Relaxed structures: TiH2

In TiH2, every H atom was replaced by F, Cl or Br. Each began in the structure of TiH2, and the atoms and the lattice relaxed within its symmetry.

TiH2 (Fm-3m), relaxed in r2SCAN (VASP):
{"group": "Fm-3m", "cell": {"a": 4.409}, "sites": [["H", "8c", 0.25, 0.25, 0.25], ["Ti", "4a", 0, 0, 0]]}

TiF2 (Fm-3m), spin-polarized, relaxed in r2SCAN (VASP):
{"group": "Fm-3m", "cell": {"a": 5.143}, "sites": [["F", "8c", 0.25, 0.25, 0.25], ["Ti", "4a", 0, 0, 0]]}

TiF2 (Fm-3m), spin-polarized, relaxed in PBE (VASP):
{"group": "Fm-3m", "cell": {"a": 5.192}, "sites": [["F", "8c", 0.25, 0.25, 0.25], ["Ti", "4a", 0, 0, 0]]}

TiCl2 (Fm-3m), spin-polarized, relaxed in r2SCAN (VASP):
{"group": "Fm-3m", "cell": {"a": 6.269}, "sites": [["Cl", "8c", 0.25, 0.25, 0.25], ["Ti", "4a", 0, 0, 0]]}

TiCl2 (Fm-3m), spin-polarized, relaxed in PBE (VASP):
{"group": "Fm-3m", "cell": {"a": 6.258}, "sites": [["Cl", "8c", 0.25, 0.25, 0.25], ["Ti", "4a", 0, 0, 0]]}

TiBr2 (Fm-3m), spin-polarized, relaxed in r2SCAN (VASP):
{"group": "Fm-3m", "cell": {"a": 6.69}, "sites": [["Br", "8c", 0.25, 0.25, 0.25], ["Ti", "4a", 0, 0, 0]]}

TiBr2 (Fm-3m), spin-polarized, relaxed in PBE (VASP):
{"group": "Fm-3m", "cell": {"a": 6.67}, "sites": [["Br", "8c", 0.25, 0.25, 0.25], ["Ti", "4a", 0, 0, 0]]}
